Relaxed structures: HfAl2F8

Biaxial strain was applied to HfAl2F8 in the (010) plane. Positive strain is tensile. Indices refer to the conventional cell of the ordered crystal (C2/m). The atoms and the rest of the lattice relaxed, so that the only stress is the imposed one.

HfAl2F8 (C2/m), relaxed in HSE06 (VASP):
{"group": "C2/m", "cell": {"a": 8.414, "b": 6.839, "c": 5.175, "beta": 90.36}, "sites": [["Al", "4i", 0.0559, 0.5, 0.2313], ["F", "4i", 0.1295, 0.5, 0.5644], ["F", "4i", 0.2178, 0, 0.8499], ["F", "8j", 0.0666, 0.2116, 0.2443], ["Hf", "2a", 0, 0, 0]]}

HfAl2F8 (C2/m), -2% biaxial strain in the (010) plane, relaxed in HSE06 (VASP):
{"group": "C2/m", "cell": {"a": 8.247, "b": 6.883, "c": 5.072, "beta": 90.31}, "sites": [["Al", "4i", 0.0564, 0.5, 0.2308], ["F", "4i", 0.1319, 0.5, 0.5691], ["F", "4i", 0.2192, 0, 0.8442], ["F", "8j", 0.0686, 0.2114, 0.2463], ["Hf", "2a", 0, 0, 0]]}

HfAl2F8 (C2/m), -2% biaxial strain in the (010) plane, relaxed in PBEsol (GPAW):
{"group": "C2/m", "cell": {"a": 8.265, "b": 6.899, "c": 5.08, "beta": 90.85}, "sites": [["Al", "4i", 0.0562, 0.5, 0.2315], ["F", "4i", 0.1337, 0.5, 0.5733], ["F", "4i", 0.2186, 0, 0.841], ["F", "8j", 0.0703, 0.212, 0.2488], ["Hf", "2a", 0, 0, 0]]}

HfAl2F8 (C2/m), -2% biaxial strain in the (010) plane, relaxed in r2SCAN (VASP):
{"group": "C2/m", "cell": {"a": 8.162, "b": 6.829, "c": 5.031, "beta": 91.48}, "sites": [["Al", "4i", 0.0583, 0.5, 0.2329], ["F", "4i", 0.1333, 0.5, 0.577], ["F", "4i", 0.2167, 0, 0.8345], ["F", "8j", 0.0733, 0.2119, 0.2503], ["Hf", "2a", 0, 0, 0]]}

HfAl2F8 (C2/m), -1% biaxial strain in the (010) plane, relaxed in HSE06 (VASP):
{"group": "C2/m", "cell": {"a": 8.331, "b": 6.86, "c": 5.124, "beta": 90.31}, "sites": [["Al", "4i", 0.0561, 0.5, 0.231], ["F", "4i", 0.1307, 0.5, 0.5665], ["F", "4i", 0.2186, 0, 0.8474], ["F", "8j", 0.0674, 0.2114, 0.2455], ["Hf", "2a", 0, 0, 0]]}

HfAl2F8 (C2/m), -1% biaxial strain in the (010) plane, relaxed in PBEsol (GPAW):
{"group": "C2/m", "cell": {"a": 8.349, "b": 6.879, "c": 5.132, "beta": 90.85}, "sites": [["Al", "4i", 0.0561, 0.5, 0.2316], ["F", "4i", 0.1323, 0.5, 0.5708], ["F", "4i", 0.2182, 0, 0.8445], ["F", "8j", 0.0693, 0.212, 0.2478], ["Hf", "2a", 0, 0, 0]]}

HfAl2F8 (C2/m), -1% biaxial strain in the (010) plane, relaxed in r2SCAN (VASP):
{"group": "C2/m", "cell": {"a": 8.246, "b": 6.806, "c": 5.083, "beta": 91.48}, "sites": [["Al", "4i", 0.0581, 0.5, 0.233], ["F", "4i", 0.1321, 0.5, 0.5745], ["F", "4i", 0.2165, 0, 0.8383], ["F", "8j", 0.0722, 0.2119, 0.2494], ["Hf", "2a", 0, 0, 0]]}

HfAl2F8 (C2/m), +1% biaxial strain in the (010) plane, relaxed in HSE06 (VASP):
{"group": "C2/m", "cell": {"a": 8.499, "b": 6.818, "c": 5.227, "beta": 90.31}, "sites": [["Al", "4i", 0.0552, 0.5, 0.2316], ["F", "4i", 0.1284, 0.5, 0.5615], ["F", "4i", 0.2169, 0, 0.8529], ["F", "8j", 0.0654, 0.2118, 0.2432], ["Hf", "2a", 0, 0, 0]]}

HfAl2F8 (C2/m), +1% biaxial strain in the (010) plane, relaxed in PBEsol (GPAW):
{"group": "C2/m", "cell": {"a": 8.518, "b": 6.839, "c": 5.235, "beta": 90.85}, "sites": [["Al", "4i", 0.0553, 0.5, 0.2322], ["F", "4i", 0.1299, 0.5, 0.5656], ["F", "4i", 0.2168, 0, 0.8508], ["F", "8j", 0.067, 0.2121, 0.2458], ["Hf", "2a", 0, 0, 0]]}

HfAl2F8 (C2/m), +1% biaxial strain in the (010) plane, relaxed in r2SCAN (VASP):
{"group": "C2/m", "cell": {"a": 8.412, "b": 6.762, "c": 5.185, "beta": 91.48}, "sites": [["Al", "4i", 0.0574, 0.5, 0.2334], ["F", "4i", 0.1297, 0.5, 0.5694], ["F", "4i", 0.2155, 0, 0.845], ["F", "8j", 0.0702, 0.2119, 0.2475], ["Hf", "2a", 0, 0, 0]]}

HfAl2F8 (C2/m), +2% biaxial strain in the (010) plane, relaxed in HSE06 (VASP):
{"group": "C2/m", "cell": {"a": 8.583, "b": 6.796, "c": 5.279, "beta": 90.31}, "sites": [["Al", "4i", 0.0543, 0.5, 0.2321], ["F", "4i", 0.1274, 0.5, 0.5586], ["F", "4i", 0.2157, 0, 0.856], ["F", "8j", 0.0642, 0.2121, 0.2422], ["Hf", "2a", 0, 0, 0]]}

HfAl2F8 (C2/m), +2% biaxial strain in the (010) plane, relaxed in PBEsol (GPAW):
{"group": "C2/m", "cell": {"a": 8.602, "b": 6.821, "c": 5.287, "beta": 90.85}, "sites": [["Al", "4i", 0.0545, 0.5, 0.2326], ["F", "4i", 0.1288, 0.5, 0.5629], ["F", "4i", 0.2158, 0, 0.854], ["F", "8j", 0.0658, 0.2123, 0.2447], ["Hf", "2a", 0, 0, 0]]}

HfAl2F8 (C2/m), +2% biaxial strain in the (010) plane, relaxed in r2SCAN (VASP):
{"group": "C2/m", "cell": {"a": 8.496, "b": 6.74, "c": 5.237, "beta": 91.48}, "sites": [["Al", "4i", 0.0568, 0.5, 0.2338], ["F", "4i", 0.1287, 0.5, 0.5667], ["F", "4i", 0.2146, 0, 0.8483], ["F", "8j", 0.0691, 0.2121, 0.2465], ["Hf", "2a", 0, 0, 0]]}

HfAl2F8 (C2/m), +2% biaxial strain in the (010) plane, other dimensions held, relaxed in HSE06 (VASP):
{"group": "C2/m", "cell": {"a": 8.583, "b": 6.839, "c": 5.279, "beta": 90.31}, "sites": [["Al", "4i", 0.0543, 0.5, 0.2318], ["F", "4i", 0.1274, 0.5, 0.5581], ["F", "4i", 0.2159, 0, 0.8564], ["F", "8j", 0.0636, 0.2123, 0.2409], ["Hf", "2a", 0, 0, 0]]}

HfAl2F8 (C2/m), +2% biaxial strain in the (010) plane, other dimensions held, relaxed in PBEsol (GPAW):
{"group": "C2/m", "cell": {"a": 8.602, "b": 6.859, "c": 5.287, "beta": 90.85}, "sites": [["Al", "4i", 0.0546, 0.5, 0.2324], ["F", "4i", 0.1288, 0.5, 0.5625], ["F", "4i", 0.2159, 0, 0.8542], ["F", "8j", 0.0653, 0.2126, 0.2435], ["Hf", "2a", 0, 0, 0]]}

HfAl2F8 (C2/m), +2% biaxial strain in the (010) plane, other dimensions held, relaxed in r2SCAN (VASP):
{"group": "C2/m", "cell": {"a": 8.496, "b": 6.784, "c": 5.237, "beta": 91.48}, "sites": [["Al", "4i", 0.0567, 0.5, 0.2335], ["F", "4i", 0.1287, 0.5, 0.5661], ["F", "4i", 0.2148, 0, 0.8486], ["F", "8j", 0.0684, 0.2124, 0.245], ["Hf", "2a", 0, 0, 0]]}
